Relaxed structures: Bi2O2S

In Bi2O2S, a fraction x of the Bi atoms was replaced by Sc. Every composition used one cell of 10 atoms with 4 of these sites, and the atoms and the lattice relaxed.

Sc2O2S (I4/mmm), relaxed in PBEsol (VASP):
{"group": "I4/mmm", "cell": {"a": 3.533, "c": 11.018}, "sites": [["O", "4d", 0, 0.5, 0.25], ["S", "2a", 0, 0, 0], ["Sc", "4e", 0, 0, 0.3443]]}
